Relaxed structures: In3GaAs3Sb

One point defect at a time was put into In3GaAs3Sb: In vacancy (next to 4 As); Ga-on-In antisite (next to 4 As). The perfect cell has 32 atoms. Its lattice was held, and the atoms relaxed.

A neutral In vacancy (next to 4 As) in In3GaAs3Sb (Amm2), 32-atom cell, relaxed in r2SCAN (VASP):
{"group": "Cmm2", "cell": {"a": 8.658, "b": 17.27, "c": 12.235}, "sites": [["As", "4c", 0.25, 0.25, 0.0003], ["As", "4d", 0.2241, 0, 0.5173], ["As", "4e", 0, 0.1201, 0.2465], ["As", "4e", 0, 0.1237, 0.731], ["As", "4e", 0, 0.3718, 0.7458], ["As", "4e", 0, 0.3816, 0.2482], ["Ga", "2a", 0, 0, 0.1336], ["Ga", "2b", 0, 0.5, 0.1325], ["Ga", "4e", 0, 0.2497, 0.6375], ["In", "2b", 0, 0.5, 0.6155], ["In", "4e", 0, 0.2514, 0.1262], ["In", "8f", 0.2401, 0.1303, 0.8638], ["In", "8f", 0.2488, 0.1142, 0.3765], ["Sb", "4c", 0.25, 0.25, 0.5075], ["Sb", "4d", 0.2492, 0, 0.0061]]}

A neutral In vacancy (next to 4 As) in In3GaAs3Sb (Amm2), 32-atom cell, relaxed in PBEsol (VASP):
{"group": "Cmm2", "cell": {"a": 8.635, "b": 17.208, "c": 12.2}, "sites": [["As", "4c", 0.25, 0.25, 0.999], ["As", "4d", 0.2164, 0, 0.5225], ["As", "4e", 0, 0.1194, 0.7255], ["As", "4e", 0, 0.1205, 0.2471], ["As", "4e", 0, 0.3723, 0.7456], ["As", "4e", 0, 0.3819, 0.2492], ["Ga", "2a", 0, 0, 0.134], ["Ga", "2b", 0, 0.5, 0.1317], ["Ga", "4e", 0, 0.249, 0.6396], ["In", "2b", 0, 0.5, 0.6132], ["In", "4e", 0, 0.2518, 0.126], ["In", "8f", 0.2374, 0.1301, 0.8627], ["In", "8f", 0.2487, 0.1127, 0.3775], ["Sb", "4c", 0.25, 0.25, 0.5075], ["Sb", "4d", 0.2488, 0, 0.0055]]}

A neutral Ga-on-In antisite (next to 4 As) in In3GaAs3Sb (Amm2), 32-atom cell, relaxed in r2SCAN (VASP):
{"group": "Cmm2", "cell": {"a": 8.658, "b": 17.27, "c": 12.235}, "sites": [["As", "4c", 0.25, 0.25, 0.9986], ["As", "4d", 0.2388, 0, 0.508], ["As", "4e", 0, 0.1205, 0.2446], ["As", "4e", 0, 0.123, 0.7391], ["As", "4e", 0, 0.3684, 0.7449], ["As", "4e", 0, 0.3811, 0.2486], ["Ga", "2a", 0, 0, 0.1331], ["Ga", "2a", 0, 0, 0.6238], ["Ga", "2b", 0, 0.5, 0.1348], ["Ga", "4e", 0, 0.2473, 0.6331], ["In", "2b", 0, 0.5, 0.6254], ["In", "4e", 0, 0.2517, 0.1244], ["In", "8f", 0.2474, 0.1193, 0.3728], ["In", "8f", 0.248, 0.1283, 0.8683], ["Sb", "4c", 0.25, 0.25, 0.5087], ["Sb", "4d", 0.2492, 0.5, 0.0092]]}

A neutral Ga-on-In antisite (next to 4 As) in In3GaAs3Sb (Amm2), 32-atom cell, relaxed in PBEsol (VASP):
{"group": "Cmm2", "cell": {"a": 8.635, "b": 17.208, "c": 12.2}, "sites": [["As", "4c", 0.25, 0.25, 0.9984], ["As", "4d", 0.2389, 0, 0.5079], ["As", "4e", 0, 0.1208, 0.2446], ["As", "4e", 0, 0.1229, 0.7392], ["As", "4e", 0, 0.3687, 0.7449], ["As", "4e", 0, 0.3808, 0.2488], ["Ga", "2a", 0, 0, 0.1331], ["Ga", "2a", 0, 0, 0.6238], ["Ga", "2b", 0, 0.5, 0.135], ["Ga", "4e", 0, 0.2473, 0.6331], ["In", "2b", 0, 0.5, 0.6251], ["In", "4e", 0, 0.2517, 0.1242], ["In", "8f", 0.2473, 0.1194, 0.3728], ["In", "8f", 0.248, 0.1281, 0.8683], ["Sb", "4c", 0.25, 0.25, 0.5088], ["Sb", "4d", 0.2491, 0.5, 0.0093]]}
